Relaxed structures: Sr3GeO

Films of Sr3GeO with (100) faces were cut to different thicknesses. Each has the bulk's composition, and bare surfaces. The in-plane lattice was held at the bulk's, and all atoms relaxed.

Sr3GeO (Pnma), relaxed in HSE06:
{"group": "Pnma", "cell": {"a": 7.15, "b": 10.114, "c": 7.141}, "sites": [["Ge", "4c", 0.0212, 0.25, 0.4955], ["O", "4a", 0, 0, 0], ["Sr", "4c", 0.008, 0.75, 0.0571], ["Sr", "8d", 0.222, 0.5296, 0.7217]]}

The (100) surface of Sr3GeO (Pnma), 3.5 Å film, relaxed in HSE06:
10
Lattice="10.113 0 0 0 7.1409 0 0 0 16.1278" pbc="T T F"
Sr 0.049 5.723 6.99
Sr 5.007 5.723 6.99
Ge 7.585 0.074 7.841
Sr 7.585 3.489 7.824
O 0 3.57 8.064
O 5.057 3.57 8.064
Sr 2.528 3.652 8.304
Ge 2.528 7.067 8.286
Sr 5.106 1.418 9.138
Sr 10.064 1.418 9.138

The (100) surface of Sr3GeO (Pnma), 3.5 Å film, relaxed in PBEsol:
10
Lattice="10.0176 0 0 0 7.0657 0 0 0 16.1278" pbc="T T F"
Sr 0.083 5.664 6.981
Sr 4.926 5.664 6.981
Ge 7.513 0.08 7.765
Sr 7.513 3.465 7.769
O 0 3.533 8.064
O 5.009 3.533 8.064
Sr 2.504 3.6 8.359
Ge 2.504 6.985 8.363
Sr 5.091 1.401 9.146
Sr 9.935 1.401 9.146

The (100) surface of Sr3GeO (Pnma), 3.5 Å film, relaxed in r2SCAN:
10
Lattice="10.11 0 0 0 7.1334 0 0 0 16.1278" pbc="T T F"
Sr 0.037 5.724 6.977
Sr 5.018 5.724 6.977
Sr 7.582 3.48 7.838
Ge 7.582 0.067 7.881
O 0 3.567 8.064
O 5.055 3.567 8.064
Ge 2.527 7.067 8.247
Sr 2.527 3.653 8.29
Sr 5.092 1.409 9.151
Sr 10.073 1.409 9.151

The (100) surface of Sr3GeO (Pnma), 3.5 Å film, relaxed in r2SCAN+D3(BJ)-ATM:
10
Lattice="10.0655 0 0 0 7.1068 0 0 0 16.1278" pbc="T T F"
Sr 0.049 5.705 6.966
Sr 4.984 5.705 6.966
Sr 7.549 3.474 7.822
Ge 7.549 0.063 7.861
O 0 3.553 8.064
O 5.033 3.553 8.064
Sr 2.516 3.633 8.306
Ge 2.516 7.044 8.267
Sr 5.081 1.401 9.162
Sr 10.017 1.401 9.162

The (100) surface of Sr3GeO (Pnma), 7.1 Å film, relaxed in HSE06:
20
Lattice="10.113 0 0 0 7.1409 0 0 0 19.6715" pbc="T T F"
Sr 0 5.758 6.786
Sr 5.057 5.758 6.786
O 0 3.781 8.133
O 5.057 3.781 8.133
Sr 2.528 3.506 8.153
Sr 7.585 3.506 8.153
Ge 2.528 6.867 8.249
Ge 7.585 6.867 8.249
Sr 0 1.51 9.372
Sr 5.057 1.51 9.372
Sr 0 5.08 10.3
Sr 5.057 5.08 10.3
Ge 2.528 3.297 11.422
Ge 7.585 3.297 11.422
O 0 0.211 11.538
O 5.057 0.211 11.538
Sr 2.528 7.077 11.519
Sr 7.585 7.077 11.519
Sr 0 2.188 12.885
Sr 5.057 2.188 12.885

The (100) surface of Sr3GeO (Pnma), 7.1 Å film, relaxed in PBEsol:
20
Lattice="10.0176 0 0 0 7.0657 0 0 0 19.6715" pbc="T T F"
Sr 0 5.718 6.806
Sr 5.009 5.718 6.806
Sr 2.504 3.465 8.144
Sr 7.513 3.464 8.143
O 0 3.751 8.134
O 5.009 3.751 8.134
Ge 2.504 6.764 8.313
Ge 7.513 6.764 8.313
Sr 0 1.501 9.384
Sr 5.009 1.501 9.384
Sr 0 5.034 10.288
Sr 5.009 5.034 10.288
Ge 2.504 3.231 11.359
Ge 7.513 3.231 11.359
O 0 0.218 11.537
O 5.009 0.218 11.537
Sr 2.504 6.997 11.528
Sr 7.513 6.997 11.528
Sr 0 2.185 12.866
Sr 5.009 2.185 12.866

The (100) surface of Sr3GeO (Pnma), 7.1 Å film, relaxed in r2SCAN:
20
Lattice="10.11 0 0 0 7.1334 0 0 0 19.6715" pbc="T T F"
Sr 0 5.763 6.783
Sr 5.055 5.763 6.783
O 0 3.778 8.138
O 5.055 3.778 8.138
Sr 2.527 3.496 8.151
Sr 7.582 3.496 8.151
Ge 2.527 6.856 8.262
Ge 7.582 6.856 8.262
Sr 0 1.508 9.37
Sr 5.055 1.508 9.37
Sr 0 5.074 10.302
Sr 5.055 5.074 10.302
Ge 2.527 3.289 11.41
Ge 7.582 3.289 11.41
O 0 0.211 11.534
O 5.055 0.211 11.534
Sr 2.527 7.062 11.521
Sr 7.582 7.062 11.521
Sr 0 2.196 12.889
Sr 5.055 2.196 12.889

The (100) surface of Sr3GeO (Pnma), 7.1 Å film, relaxed in r2SCAN+D3(BJ)-ATM:
20
Lattice="10.0655 0 0 0 7.1068 0 0 0 19.6715" pbc="T T F"
Sr 0 5.754 6.781
Sr 5.033 5.754 6.781
Sr 2.516 3.466 8.133
Sr 7.549 3.466 8.133
O 0 3.762 8.127
O 5.033 3.762 8.127
Ge 2.516 6.834 8.273
Ge 7.549 6.834 8.273
Sr 0 1.506 9.387
Sr 5.033 1.506 9.387
Sr 0 5.059 10.285
Sr 5.033 5.059 10.285
Ge 2.516 3.28 11.399
Ge 7.549 3.28 11.399
O 0 0.208 11.545
O 5.033 0.208 11.545
Sr 2.516 7.019 11.538
Sr 7.549 7.019 11.538
Sr 0 2.2 12.89
Sr 5.033 2.2 12.89

The (100) surface of Sr3GeO (Pnma), 10.6 Å film, relaxed in HSE06:
30
Lattice="10.113 0 0 0 7.1409 0 0 0 23.2152" pbc="T T F"
Sr 5.067 5.794 6.746
Sr 10.103 5.794 6.746
Sr 7.585 3.461 8.097
O 5.072 3.769 8.098
O 10.098 3.769 8.098
Sr 2.528 3.591 8.191
Ge 2.528 6.928 8.209
Ge 7.585 6.936 8.241
Sr 0.036 1.507 9.396
Sr 5.02 1.507 9.396
Sr 5.146 5.092 10.193
Sr 10.024 5.092 10.193
O 0 0 11.608
O 5.057 0 11.608
Sr 7.585 0.106 11.636
Ge 7.585 3.544 11.638
Ge 2.528 3.597 11.577
Sr 2.528 7.035 11.579
Sr 0.089 2.049 13.022
Sr 4.967 2.049 13.022
Sr 5.093 5.634 13.819
Sr 10.077 5.634 13.819
Ge 2.528 0.205 14.974
Ge 7.585 0.213 15.006
Sr 7.585 3.55 15.024
O 0.015 3.372 15.117
O 5.041 3.372 15.117
Sr 2.528 3.68 15.118
Sr 0.01 1.347 16.469
Sr 5.046 1.347 16.469

The (100) surface of Sr3GeO (Pnma), 10.6 Å film, relaxed in PBEsol:
30
Lattice="10.0176 0 0 0 7.0657 0 0 0 23.2152" pbc="T T F"
Sr 5.024 5.721 6.785
Sr 10.003 5.721 6.785
Sr 7.513 3.377 8.108
O 5.029 3.713 8.122
O 9.997 3.713 8.122
Sr 2.504 3.543 8.227
Ge 2.504 6.817 8.269
Ge 7.513 6.836 8.308
Sr 0.051 1.472 9.423
Sr 4.958 1.472 9.423
Sr 5.12 5.027 10.205
Sr 9.906 5.027 10.205
O 0 0 11.608
O 5.009 0 11.608
Sr 7.513 0.134 11.637
Ge 2.504 3.553 11.555
Sr 2.504 6.932 11.578
Ge 7.513 3.513 11.66
Sr 0.112 2.038 13.01
Sr 4.897 2.038 13.01
Sr 5.059 5.594 13.792
Sr 9.967 5.594 13.792
Ge 2.504 0.23 14.907
Ge 7.513 0.249 14.946
Sr 7.513 3.523 14.988
O 0.02 3.353 15.093
O 4.989 3.353 15.093
Sr 2.504 3.689 15.107
Sr 0.015 1.345 16.431
Sr 4.994 1.345 16.431

The (100) surface of Sr3GeO (Pnma), 10.6 Å film, relaxed in r2SCAN:
30
Lattice="10.11 0 0 0 7.1334 0 0 0 23.2152" pbc="T T F"
Sr 5.07 5.787 6.746
Sr 10.095 5.787 6.746
Sr 7.582 3.415 8.085
O 5.075 3.751 8.104
O 10.09 3.751 8.104
Sr 2.527 3.581 8.197
Ge 2.527 6.905 8.218
Ge 7.582 6.923 8.259
Sr 0.051 1.495 9.401
Sr 5.004 1.495 9.401
Sr 5.165 5.078 10.194
Sr 10 5.078 10.194
O 0 0 11.608
O 5.055 0 11.608
Sr 7.582 0.133 11.638
Ge 2.527 3.589 11.561
Sr 2.527 7 11.577
Ge 7.582 3.544 11.655
Sr 0.11 2.055 13.021
Sr 4.945 2.055 13.021
Sr 5.106 5.638 13.814
Sr 10.059 5.638 13.814
Ge 2.527 0.211 14.956
Ge 7.582 0.228 14.997
Sr 7.582 3.552 15.018
O 0.02 3.383 15.112
O 5.035 3.383 15.112
Sr 2.527 3.718 15.13
Sr 0.015 1.347 16.47
Sr 5.04 1.347 16.47

The (100) surface of Sr3GeO (Pnma), 10.6 Å film, relaxed in r2SCAN+D3(BJ)-ATM:
30
Lattice="10.0655 0 0 0 7.1068 0 0 0 23.2152" pbc="T T F"
Sr 5.049 5.782 6.753
Sr 10.05 5.782 6.753
Sr 7.549 3.387 8.074
O 5.053 3.738 8.1
O 10.045 3.738 8.1
Sr 2.516 3.556 8.185
Ge 2.516 6.886 8.233
Ge 7.549 6.908 8.272
Sr 0.053 1.499 9.425
Sr 4.98 1.499 9.425
Sr 5.142 5.06 10.188
Sr 9.956 5.06 10.188
O 0 0 11.608
O 5.033 0 11.608
Sr 7.549 0.133 11.638
Ge 2.516 3.57 11.554
Sr 2.516 6.974 11.577
Ge 7.549 3.536 11.661
Sr 0.11 2.046 13.027
Sr 4.923 2.046 13.027
Sr 5.085 5.608 13.79
Sr 10.013 5.608 13.79
Ge 2.516 0.199 14.943
Ge 7.549 0.221 14.982
Sr 7.549 3.551 15.03
O 0.02 3.369 15.115
O 5.012 3.369 15.115
Sr 2.516 3.719 15.141
Sr 0.016 1.325 16.463
Sr 5.017 1.325 16.463

The (100) surface of Sr3GeO (Pnma), 14.2 Å film, relaxed in HSE06:
40
Lattice="10.113 0 0 0 7.1409 0 0 0 26.7588" pbc="T T F"
Sr 5.1 5.814 6.733
Sr 10.07 5.814 6.733
Sr 7.585 3.314 7.994
Sr 2.528 3.619 8.111
O 5.097 3.767 8.06
O 10.072 3.767 8.06
Ge 2.528 6.902 8.18
Ge 7.585 6.971 8.257
Sr 0.128 1.529 9.447
Sr 4.929 1.529 9.447
Sr 5.222 5.085 10.134
Sr 9.948 5.085 10.134
Ge 2.528 3.479 11.454
O 5.064 0.013 11.614
O 10.106 0.013 11.614
Sr 7.585 0.239 11.598
Sr 2.528 6.895 11.614
Ge 7.585 3.51 11.695
Sr 0.187 2.032 13.088
Sr 4.87 2.032 13.088
Sr 5.243 5.603 13.671
Sr 9.926 5.603 13.671
Sr 7.585 3.324 15.145
O 0.007 3.584 15.145
O 5.049 3.584 15.145
Ge 2.528 7.081 15.064
Sr 2.528 3.81 15.161
Ge 7.585 7.05 15.305
Sr 0.165 1.515 16.625
Sr 4.891 1.515 16.625
Sr 5.184 5.1 17.312
Sr 9.985 5.1 17.312
Ge 2.528 3.4 18.502
Sr 7.585 0.049 18.648
Ge 7.585 3.332 18.579
O 0.041 0.196 18.699
O 5.016 0.196 18.699
Sr 2.528 6.884 18.765
Sr 0.043 2.243 20.026
Sr 5.013 2.243 20.026

The (100) surface of Sr3GeO (Pnma), 14.2 Å film, relaxed in PBEsol:
40
Lattice="10.0176 0 0 0 7.0657 0 0 0 26.7588" pbc="T T F"
Sr 5.057 5.759 6.79
Sr 9.97 5.759 6.79
Sr 7.513 3.239 8.004
Sr 2.504 3.582 8.147
O 5.055 3.724 8.097
O 9.972 3.724 8.097
Ge 2.504 6.797 8.267
Ge 7.513 6.887 8.339
Sr 0.147 1.512 9.495
Sr 4.862 1.512 9.495
Sr 5.201 5.032 10.163
Sr 9.826 5.032 10.163
Ge 2.504 3.435 11.445
O 5.016 0.025 11.624
O 10.01 0.025 11.624
Sr 7.513 0.286 11.611
Sr 2.504 6.789 11.632
Ge 7.513 3.492 11.743
Sr 0.218 2.022 13.098
Sr 4.791 2.022 13.098
Sr 5.227 5.555 13.661
Sr 9.8 5.555 13.661
Ge 2.504 7.025 15.016
Sr 7.513 3.256 15.127
O 0.008 3.558 15.134
O 5.001 3.558 15.134
Sr 2.504 3.819 15.148
Ge 7.513 6.968 15.313
Sr 0.192 1.499 16.596
Sr 4.817 1.499 16.596
Sr 5.155 5.045 17.263
Sr 9.871 5.045 17.263
Ge 2.504 3.354 18.42
Ge 7.513 3.264 18.492
Sr 7.513 0.049 18.611
O 0.046 0.192 18.662
O 4.963 0.192 18.662
Sr 2.504 6.772 18.755
Sr 0.048 2.227 19.969
Sr 4.961 2.227 19.969

The (100) surface of Sr3GeO (Pnma), 14.2 Å film, relaxed in r2SCAN:
40
Lattice="10.11 0 0 0 7.1334 0 0 0 26.7588" pbc="T T F"
Sr 5.1 5.815 6.734
Sr 10.065 5.815 6.734
Sr 7.582 3.275 7.975
Sr 2.527 3.615 8.114
O 5.099 3.754 8.066
O 10.066 3.754 8.066
Ge 2.527 6.884 8.193
Ge 7.582 6.965 8.273
Sr 0.145 1.526 9.453
Sr 4.91 1.526 9.453
Sr 5.245 5.077 10.138
Sr 9.92 5.077 10.138
Ge 2.527 3.479 11.442
O 5.063 0.02 11.61
O 10.102 0.02 11.61
Sr 7.582 0.279 11.594
Sr 2.527 6.858 11.613
Ge 7.582 3.521 11.721
Sr 0.214 2.037 13.093
Sr 4.841 2.037 13.093
Sr 5.269 5.604 13.666
Sr 9.896 5.604 13.666
Ge 2.527 7.087 15.038
Sr 7.582 3.291 15.146
O 0.008 3.587 15.149
O 5.047 3.587 15.149
Sr 2.527 3.846 15.165
Ge 7.582 7.045 15.317
Sr 0.19 1.51 16.621
Sr 4.865 1.51 16.621
Sr 5.2 5.093 17.305
Sr 9.965 5.093 17.305
Ge 2.527 3.398 18.486
Sr 7.582 0.049 18.645
Ge 7.582 3.318 18.566
O 0.044 0.188 18.693
O 5.011 0.188 18.693
Sr 2.527 6.841 18.784
Sr 0.045 2.248 20.025
Sr 5.01 2.248 20.025

The (100) surface of Sr3GeO (Pnma), 14.2 Å film, relaxed in r2SCAN+D3(BJ)-ATM:
40
Lattice="10.0655 0 0 0 7.1068 0 0 0 26.7588" pbc="T T F"
Sr 5.076 5.803 6.749
Sr 10.022 5.803 6.749
Sr 7.549 3.255 7.974
Sr 2.516 3.588 8.12
O 5.076 3.739 8.073
O 10.022 3.739 8.073
Ge 2.516 6.863 8.217
Ge 7.549 6.942 8.293
Sr 0.139 1.526 9.478
Sr 4.893 1.526 9.478
Sr 5.222 5.059 10.143
Sr 9.876 5.059 10.143
Ge 2.516 3.467 11.454
O 5.041 0.019 11.615
O 10.057 0.019 11.615
Sr 7.549 0.276 11.607
Sr 2.516 6.831 11.619
Ge 7.549 3.507 11.727
Sr 0.213 2.023 13.102
Sr 4.82 2.023 13.102
Sr 5.245 5.577 13.657
Sr 9.853 5.577 13.657
Ge 2.516 7.061 15.032
Sr 7.549 3.278 15.14
O 0.008 3.572 15.144
O 5.024 3.572 15.144
Sr 2.516 3.829 15.152
Ge 7.549 7.02 15.305
Sr 0.189 1.505 16.616
Sr 4.844 1.505 16.616
Sr 5.172 5.079 17.281
Sr 9.926 5.079 17.281
Ge 7.549 3.31 18.542
Ge 2.516 3.389 18.466
Sr 7.549 0.035 18.639
O 0.043 0.186 18.686
O 4.989 0.186 18.686
Sr 2.516 6.808 18.785
Sr 0.043 2.25 20.01
Sr 4.99 2.25 20.01
